Tetragonal ZrNbCr2Ge2 from first principles

This crystal was built from ZrNbV2Ge2 (P4mm) by replacing V by Cr.

VASP relaxed the cell in r2SCAN, with PBE PAW potentials (Cr, Ge_d, Zr_sv, Nb_sv), a 500 eV cutoff, Gaussian smearing of 0.1 eV. That geometry also served for LDA+SOC (VASP). A copy was also relaxed with PBEsol (VASP) and the machine-learned potential PET-OMat-S.

Computing times, on virtual CPUs of a shared Intel Xeon server
Method | k-points | One run
r2SCAN (VASP) | 10×10×5 | not given
PBEsol (VASP) | 10×10×5 | not given
LDA+SOC (VASP) | 10×10×5 | not given
v2-sregTM (VASP) | 10×10×5 | not given
RPA@PBEsol (VASP) | n/a | not given
PET-OMat-S | n/a | under 1 s on 1 CPU
PBEsol+DMFT (w2dynamics) | 12×12×6 | 11 min on 8 CPUs
One run is the wall time to compute the 6-atom cell from scratch, at fixed geometry with those k-points, plus any analysis of its bands, orbitals and charges, which differs between methods. The RPA's time for a cell covers about twenty starts of its program, on the primitive cell and several k-meshes, which count as one run. DMFT's k-points and times are for primitive cells, which can have fewer atoms, and one run covers its bands and all the iterations of its loop.

A machine-learned potential finds that this structure, once disturbed, distorts and gains at least 7 meV per atom. r2SCAN tends to overstate a metal's moments. The density of states is a broadened average over interpolated bands, and can be 20% or more from the value at the Fermi level itself. The spins were started parallel, and another order may lie lower.

Tetragonal, P4mm (No. 99), with a = 3.663 Å, c = 6.961 Å
Cr 2c (0, 1/2, 0.633)
Ge 1a (0, 0, 0.387), 1b (1/2, 1/2, 0.879)
Zr 1a (0, 0, 0.990)
Nb 1b (1/2, 1/2, 0.285)

Formation energy (eV/atom): r2SCAN gives −0.293, PBEsol gives −0.387, PET-OMat-S gives −0.370
Spin moment per atom (μB): r2SCAN gives 0.32, PBEsol gives 0.08, LDA+SOC gives 0.10
Volume per atom (Å³): r2SCAN gives 15.57, PBEsol gives 15.12, PET-OMat-S gives 15.66
Density of states at E_F (states/eV per atom): r2SCAN gives 0.93, PBEsol gives 1.16, LDA+SOC gives 1.25

It has no band gap in r2SCAN, and the states at the Fermi level are mainly Cr d. r2SCAN in the program GPAW has no result, as it didn't converge within the allowed steps. Dynamical mean-field theory (PBEsol+DMFT in w2dynamics; U = 4.5 eV and J = 0.7 eV on Cr d; U = 3 eV and J = 0.48 eV on Nb d) describes the paramagnet at 600 K. Such results depend on U and J. The paramagnet is a metal whose quasiparticles are damped, so its mass enhancement is rough. It has a mass enhancement of 1.8 and unscreened d moments of up to 1.1 μB.

At 0 K, PET-OMat-S finds it unstable, with imaginary vibration at the zone centre (down to 119i cm⁻¹). The RPA's numerical error is about 5 meV per atom in a crystal with a clear gap and 15 in one without, or at times three times that, so it doesn't resolve smaller differences. Its formation energies count from magnetic elements whose own energies can be 0.1 to 0.2 eV per atom off. In RPA@PBEsol (VASP), at the r2SCAN geometry and so with some strain energy, this crystal's formation energy from the elements is −0.436 eV/atom.